Relaxed structures: PuF3

A uniaxial stress strained PuF3 along [11-20]. Positive strain is tensile. The atoms and the rest of the lattice relaxed, so that the only stress is the imposed one.

PuF3 (P63/mmc), +0.8% uniaxial strain along [11-20], spin-polarized, relaxed in PBEsol:
{"group": "Cmcm", "cell": {"a": 4.103, "b": 7.018, "c": 7.105}, "sites": [["F", "4c", 0, 0.0014, 0.75], ["F", "8f", 0, 0.333, 0.079], ["Pu", "4c", 0, 0.3359, 0.75]]}

PuF3 (P63/mmc), +1.6% uniaxial strain along [11-20], spin-polarized, relaxed in PBEsol:
{"group": "Cmcm", "cell": {"a": 4.136, "b": 6.989, "c": 7.101}, "sites": [["F", "4c", 0, 0.0028, 0.75], ["F", "8f", 0, 0.3326, 0.0788], ["Pu", "4c", 0, 0.3382, 0.75]]}

PuF3 (P63/mmc), +2.4% uniaxial strain along [11-20], spin-polarized, relaxed in PBEsol:
{"group": "Cmcm", "cell": {"a": 4.168, "b": 6.963, "c": 7.097}, "sites": [["F", "4c", 0, 0.004, 0.75], ["F", "8f", 0, 0.3323, 0.0786], ["Pu", "4c", 0, 0.3403, 0.75]]}

PuF3 (P63/mmc), +2.4% uniaxial strain along [11-20], other dimensions held, spin-polarized, relaxed in PBEsol:
{"group": "Cmcm", "cell": {"a": 4.168, "b": 7.05, "c": 7.11}, "sites": [["F", "4c", 0, 0.0031, 0.75], ["F", "8f", 0, 0.3329, 0.0782], ["Pu", "4c", 0, 0.3385, 0.75]]}
